Relaxed structures: In3Al3P5As

One point defect at a time was put into In3Al3P5As: P vacancy (site 3 of 5); As-on-P antisite (site 4 of 5). The perfect cell has 24 atoms. Its lattice was held, and the atoms relaxed.

In3Al3P5As (Pmm2), relaxed in r2SCAN (VASP):
{"group": "Pmm2", "cell": {"a": 4.036, "b": 4.036, "c": 17.182}, "sites": [["Al", "1a", 0, 0, 0.6636], ["Al", "1a", 0, 0, 0.9927], ["Al", "1d", 0.5, 0.5, 0.5114], ["As", "1c", 0.5, 0, 0.2521], ["In", "1a", 0, 0, 0.3467], ["In", "1d", 0.5, 0.5, 0.1575], ["In", "1d", 0.5, 0.5, 0.8281], ["P", "1b", 0, 0.5, 0.0675], ["P", "1b", 0, 0.5, 0.4366], ["P", "1b", 0, 0.5, 0.7384], ["P", "1c", 0.5, 0, 0.5875], ["P", "1c", 0.5, 0, 0.9179]]}

In3Al3P5As (Pmm2), relaxed in PBEsol (VASP):
{"group": "Pmm2", "cell": {"a": 4.033, "b": 4.033, "c": 17.098}, "sites": [["Al", "1a", 0, 0, 0.0074], ["Al", "1a", 0, 0, 0.3362], ["Al", "1d", 0.5, 0.5, 0.4886], ["As", "1b", 0, 0.5, 0.748], ["In", "1a", 0, 0, 0.6533], ["In", "1d", 0.5, 0.5, 0.1718], ["In", "1d", 0.5, 0.5, 0.8427], ["P", "1b", 0, 0.5, 0.0823], ["P", "1b", 0, 0.5, 0.4124], ["P", "1c", 0.5, 0, 0.2612], ["P", "1c", 0.5, 0, 0.5637], ["P", "1c", 0.5, 0, 0.9323]]}

In3Al3P5As (Pmm2), relaxed in rMS-RPBEl (VASP):
{"group": "Pmm2", "cell": {"a": 4.063, "b": 4.065, "c": 17.312}, "sites": [["Al", "1a", 0, 0, 0.0074], ["Al", "1a", 0, 0, 0.3363], ["Al", "1d", 0.5, 0.5, 0.4887], ["As", "1b", 0, 0.5, 0.748], ["In", "1a", 0, 0, 0.6534], ["In", "1d", 0.5, 0.5, 0.1717], ["In", "1d", 0.5, 0.5, 0.8426], ["P", "1b", 0, 0.5, 0.0821], ["P", "1b", 0, 0.5, 0.4125], ["P", "1c", 0.5, 0, 0.2613], ["P", "1c", 0.5, 0, 0.5636], ["P", "1c", 0.5, 0, 0.9324]]}

A neutral P vacancy (site 3 of 5) in In3Al3P5As (Pmm2), 24-atom cell, relaxed in r2SCAN (VASP):
23
Lattice="4.0365 4.0362 0 4.0365 -4.0362 0 -4.0365 0 -17.1818" pbc="T T T"
P -2.015 -0.029 -16.032
P 2.008 -0.029 -16.032
In 2.004 -2.062 -14.45
In 2.025 1.974 -14.45
As -0.003 -2.214 -12.794
As -0.003 1.911 -12.811
In -0.003 -0.153 -11.218
In 4.033 -0.194 -11.059
P -1.943 -0.262 -9.558
P 1.937 -0.262 -9.558
Al 1.953 -2.303 -8.22
Al 2.077 1.733 -8.22
P 4.033 -1.867 -7.118
Al 4.033 0.461 -6.375
Al -0.003 0.599 -5.446
P 2.125 0.131 -4.648
P 5.941 0.131 -4.648
In 2.006 -1.891 -3.038
In 2.023 2.145 -3.038
P 4.033 -1.998 -1.48
P 4.033 2.053 -1.471
Al 4.033 0.006 -0.164
Al -0.003 0.015 -0.149

A neutral P vacancy (site 3 of 5) in In3Al3P5As (Pmm2), 24-atom cell, relaxed in PBEsol (VASP):
23
Lattice="4.0329 4.0334 0 4.0329 -4.0334 0 -4.0329 0 -17.0981" pbc="T T T"
P -2.012 -0.034 -15.952
P 2.005 -0.034 -15.952
In 1.997 -2.063 -14.378
In 2.029 1.971 -14.378
As -0.003 -2.205 -12.714
As -0.003 1.927 -12.746
In -0.003 -0.13 -11.156
In 4.03 -0.185 -10.983
P -1.938 -0.248 -9.495
P 1.932 -0.248 -9.495
Al 1.933 -2.285 -8.158
Al 2.094 1.749 -8.158
P 4.03 -1.843 -7.081
Al 4.03 0.48 -6.334
Al -0.003 0.584 -5.431
P 2.139 0.106 -4.645
P 5.92 0.106 -4.645
In 2.009 -1.914 -3.043
In 2.017 2.12 -3.043
P 4.03 -2.008 -1.488
P 4.03 2.043 -1.485
Al -0.003 0.006 -0.156
Al 4.03 0.001 -0.174

A neutral P vacancy (site 3 of 5) in In3Al3P5As (Pmm2), 24-atom cell, relaxed in rMS-RPBEl (VASP):
23
Lattice="4.0632 4.065 0 4.0632 -4.065 0 -4.0632 0 -17.3123" pbc="T T T"
P -2.028 -0.037 -16.15
P 2.021 -0.037 -16.15
In 2.018 -2.087 -14.55
In 2.039 1.978 -14.55
As -0.003 -2.239 -12.882
As -0.003 1.929 -12.901
In -0.003 -0.154 -11.31
In 4.06 -0.201 -11.122
P -1.947 -0.273 -9.626
P 1.941 -0.273 -9.626
Al 1.965 -2.33 -8.28
Al 2.092 1.735 -8.28
P 4.06 -1.869 -7.179
Al 4.06 0.475 -6.45
Al -0.003 0.637 -5.473
P 2.144 0.141 -4.693
P 5.976 0.141 -4.693
In 2.021 -1.899 -3.068
In 2.036 2.166 -3.068
P 4.06 -2.011 -1.498
P 4.06 2.069 -1.489
Al -0.003 0.014 -0.152
Al 4.06 0.006 -0.167

A neutral As-on-P antisite (site 4 of 5) in In3Al3P5As (Pmm2), 24-atom cell, relaxed in r2SCAN (VASP):
24
Lattice="4.0365 4.0362 0 4.0365 -4.0362 0 -4.0365 0 -17.1818" pbc="T T T"
P -2.018 0 -16.015
P 2.018 0 -15.996
In 2.018 -2.025 -14.469
In 2.018 2.025 -14.469
As 0 -2.018 -12.851
As 0 2.018 -12.851
In 0.008 0 -11.234
In 4.029 0 -11.234
P -2.018 0 -9.708
P 2.018 0 -9.686
Al 2.018 -2.029 -8.421
Al 2.018 2.029 -8.421
P 4.036 -2.018 -7.121
P 4.036 2.018 -7.121
Al 0.044 0 -5.819
Al 3.993 0 -5.819
P 2.018 0 -4.492
As 6.055 0 -4.495
In 2.018 -1.983 -2.911
In 2.018 1.983 -2.911
P 4.036 -2.018 -1.377
P 4.036 2.018 -1.377
Al -0.01 0 -0.101
Al 4.046 0 -0.101

A neutral As-on-P antisite (site 4 of 5) in In3Al3P5As (Pmm2), 24-atom cell, relaxed in PBEsol (VASP):
24
Lattice="4.0329 4.0334 0 4.0329 -4.0334 0 -4.0329 0 -17.0981" pbc="T T T"
P -2.016 0 -15.935
P 2.016 0 -15.912
In 2.016 -2.025 -14.4
In 2.016 2.025 -14.4
As 0 -2.017 -12.789
As 0 2.017 -12.789
In 0.009 0 -11.179
In 4.024 0 -11.179
P -2.016 0 -9.669
P 2.016 0 -9.642
Al 2.016 -2.03 -8.382
Al 2.016 2.03 -8.382
P 4.033 -2.017 -7.087
P 4.033 2.017 -7.087
Al 0.047 0 -5.79
Al 3.986 0 -5.79
P 2.016 0 -4.461
As 6.049 0 -4.469
In 2.016 -1.981 -2.894
In 2.016 1.981 -2.894
P 4.033 -2.017 -1.373
P 4.033 2.017 -1.373
Al -0.011 0 -0.1
Al 4.044 0 -0.1

A neutral As-on-P antisite (site 4 of 5) in In3Al3P5As (Pmm2), 24-atom cell, relaxed in rMS-RPBEl (VASP):
24
Lattice="4.0632 4.065 0 4.0632 -4.065 0 -4.0632 0 -17.3123" pbc="T T T"
P -2.032 0 -16.135
P 2.032 0 -16.117
In 2.032 -2.038 -14.58
In 2.032 2.038 -14.58
As 0 -2.032 -12.95
As 0 2.032 -12.95
In 0.006 0 -11.322
In 4.057 0 -11.322
P -2.032 0 -9.784
P 2.032 0 -9.763
Al 2.032 -2.043 -8.485
Al 2.032 2.043 -8.485
P 4.063 -2.032 -7.173
P 4.063 2.032 -7.173
Al 0.045 0 -5.861
Al 4.018 0 -5.861
P 2.032 0 -4.523
As 6.095 0 -4.52
In 2.032 -1.996 -2.933
In 2.032 1.996 -2.933
P 4.063 -2.032 -1.389
P 4.063 2.032 -1.389
Al -0.01 0 -0.102
Al 4.073 0 -0.102
